Crystal record: Mn2CoNiSb2 (R3m)

The starting structure is that of NiMnSb (F-43m), with half of the Ni replaced by Co in one ordered arrangement.

How was it computed?
PBEsol: plane-wave DFT (VASP), gave the structure
MACE-MPA-0: machine-learned potential, relaxed for itself

Computing times, on virtual CPUs of a shared server
Method | k-points | One run
PBEsol (VASP) | 10×10×10 | 2.8 min on 4 CPUs
MACE-MPA-0 | n/a | under 1 s on 1 CPU
One run is the wall time to compute the 6-atom cell from scratch, at fixed geometry with those k-points, plus any analysis of its bands, orbitals and charges, which differs between methods.

The density of states is a broadened average over interpolated bands, and can be 20% or more from the value at the Fermi level itself. The formation energy's elemental references include antiferromagnetic fcc Mn. Bulk Mn2CoNiSb2 was computed with parallel spins. At its relaxed geometry under PBEsol, one antiparallel start ends about 215 meV per magnetic atom higher, and no other order was tried.

Where are the atoms?
{"space_group": "R3m (No. 160, hexagonal axes)", "abc_angstrom": [4.073, 4.073, 20.029], "angles": [90, 90, 120], "sites": [["Mn", "3a", 0, 0, 0.6261], ["Mn", "3a", 0, 0, 0.1238], ["Co", "3a", 0, 0, 0.0001], ["Ni", "3a", 0, 0, 0.4998], ["Sb", "3a", 0, 0, 0.8762], ["Sb", "3a", 0, 0, 0.374]]}

What is known of its stability?
At 0 K, MACE-MPA-0 finds no imaginary vibration in a supercell of 24 atoms.

What does the calculation predict?
Property | PBEsol | MACE-MPA-0
Formation energy (eV/atom) | −0.141 | −0.196
Spin moment per atom (μB) | 1.17 | n/a
Volume per atom (Å³) | 15.99 | 17.04
Bulk modulus (GPa) | n/a | 109
Density of states at E_F (states/eV per atom) | 0.36 | n/a

It has no band gap in PBEsol, and the states at the Fermi level are mainly Mn d and Co d.